Monoclinic Sr2SnS3 from first principles

The starting structure is a calculated one from the Alexandria database (agm003417844).

Method
Our DFT code relaxed the cell in HSE06, with our DFT code's soft PAW datasets, plane waves to 420 eV, Gaussian smearing of 0.02 eV. That geometry also served for G0W0@HSE06 (VASP). A copy was also relaxed with r2SCAN (our DFT code).

Computing times, on virtual CPUs of a shared AMD EPYC server
Method | k-points | One run
HSE06 (our DFT code) | 5×5×3 | 58 s on 4 CPUs
HSE06 (VASP) | 3×3×2 | not given
r2SCAN (our DFT code) | 5×5×3 | 77 s on 1 CPU
GLLB-SC (GPAW) | 5×5×3 | not given
TASK (VASP) | 5×5×3 | not given
DD-r2SCANH (VASP) | 3×3×2 | not given
G0W0@HSE06 (VASP) | 2×2×2 | not given
evGW0@PBEsol (VASP) | 2×2×2 | not given
One run is the wall time to compute the 12-atom cell from scratch, at fixed geometry with those k-points, plus any analysis of its bands, orbitals and charges, which differs between methods. One run of DD-r2SCANH (VASP) leaves out the run for its permittivity. Semilocal runs correct the energies, forces and stresses of HSE06 (VASP) for a coarse k-mesh, and a single run's time leaves them out.

The G0W0@HSE06 gap is rough, as its basis and k-mesh aren't fully converged. The formation energy's elemental references include the S8 molecule.

Structure
The crystal is monoclinic (C2/c). Its primitive cell in fractional coordinates:
a, b, c = 7.342, 7.342, 8.455 Å; α, β, γ = 106.73°, 106.73°, 48.43°
S 0.9414 0.0586 0.75
S 0.0586 0.9414 0.25
S 0.6667 0.6661 0.5833
S 0.3333 0.3339 0.4167
S 0.3339 0.3333 0.9167
S 0.6661 0.6667 0.0833
Sr 0.1662 0.1663 0.5831
Sr 0.8338 0.8337 0.4169
Sr 0.8337 0.8338 0.9169
Sr 0.1663 0.1662 0.0831
Sn 0.5099 0.4901 0.75
Sn 0.4901 0.5099 0.25

Properties
Property | Method and value
Band gap (eV) | HSE06 gives 2.62, G0W0@HSE06 gives 3.02, r2SCAN gives 2.30
Formation energy (eV/atom) | HSE06 gives −1.672, r2SCAN gives −1.792
Volume per atom (Å³) | HSE06 gives 26.96, r2SCAN gives 27.05
Harmonic-mean electron mass (m_e) | HSE06 gives 0.382

In HSE06 the gap is nearly direct. The self-consistent evGW0@PBEsol in the program VASP gives a band gap of 2.77 eV. Local-orbital WC in the program SIESTA disagrees on the harmonic-mean electron mass, giving 0.219 m_e.

Stability
At 0 K, PBEsol in our DFT code finds no imaginary vibration at the zone centre.